Relaxed structures: Y5Cu4Ga

Hydrostatic pressure was applied to Y5Cu4Ga. The atoms and the lattice relaxed at each pressure.

Y5Cu4Ga (P4/mmm), at 1 GPa, relaxed in r2SCAN (VASP):
{"group": "P4/mmm", "cell": {"a": 3.468, "c": 17.381}, "sites": [["Cu", "2h", 0.5, 0.5, 0.0979], ["Cu", "2h", 0.5, 0.5, 0.2959], ["Ga", "1d", 0.5, 0.5, 0.5], ["Y", "1a", 0, 0, 0], ["Y", "2g", 0, 0, 0.1975], ["Y", "2g", 0, 0, 0.3946]]}

Y5Cu4Ga (P4/mmm), at 1 GPa, relaxed in PBEsol (GPAW):
{"group": "P4/mmm", "cell": {"a": 3.425, "c": 17.231}, "sites": [["Cu", "2h", 0.5, 0.5, 0.0977], ["Cu", "2h", 0.5, 0.5, 0.2961], ["Ga", "1d", 0.5, 0.5, 0.5], ["Y", "1a", 0, 0, 0], ["Y", "2g", 0, 0, 0.1973], ["Y", "2g", 0, 0, 0.3946]]}

Y5Cu4Ga (P4/mmm), at 2 GPa, relaxed in r2SCAN (VASP):
{"group": "P4/mmm", "cell": {"a": 3.453, "c": 17.318}, "sites": [["Cu", "2h", 0.5, 0.5, 0.0978], ["Cu", "2h", 0.5, 0.5, 0.296], ["Ga", "1d", 0.5, 0.5, 0.5], ["Y", "1a", 0, 0, 0], ["Y", "2g", 0, 0, 0.1975], ["Y", "2g", 0, 0, 0.3946]]}

Y5Cu4Ga (P4/mmm), at 2 GPa, relaxed in PBEsol (GPAW):
{"group": "P4/mmm", "cell": {"a": 3.411, "c": 17.162}, "sites": [["Cu", "2h", 0.5, 0.5, 0.0976], ["Cu", "2h", 0.5, 0.5, 0.2961], ["Ga", "1d", 0.5, 0.5, 0.5], ["Y", "1a", 0, 0, 0], ["Y", "2g", 0, 0, 0.1973], ["Y", "2g", 0, 0, 0.3946]]}

Y5Cu4Ga (P4/mmm), at 4 GPa, relaxed in r2SCAN (VASP):
{"group": "P4/mmm", "cell": {"a": 3.425, "c": 17.181}, "sites": [["Cu", "2h", 0.5, 0.5, 0.0977], ["Cu", "2h", 0.5, 0.5, 0.2962], ["Ga", "1d", 0.5, 0.5, 0.5], ["Y", "1a", 0, 0, 0], ["Y", "2g", 0, 0, 0.1975], ["Y", "2g", 0, 0, 0.3946]]}

Y5Cu4Ga (P4/mmm), at 4 GPa, relaxed in PBEsol (GPAW):
{"group": "P4/mmm", "cell": {"a": 3.385, "c": 17.042}, "sites": [["Cu", "2h", 0.5, 0.5, 0.0976], ["Cu", "2h", 0.5, 0.5, 0.2962], ["Ga", "1d", 0.5, 0.5, 0.5], ["Y", "1a", 0, 0, 0], ["Y", "2g", 0, 0, 0.1974], ["Y", "2g", 0, 0, 0.3946]]}
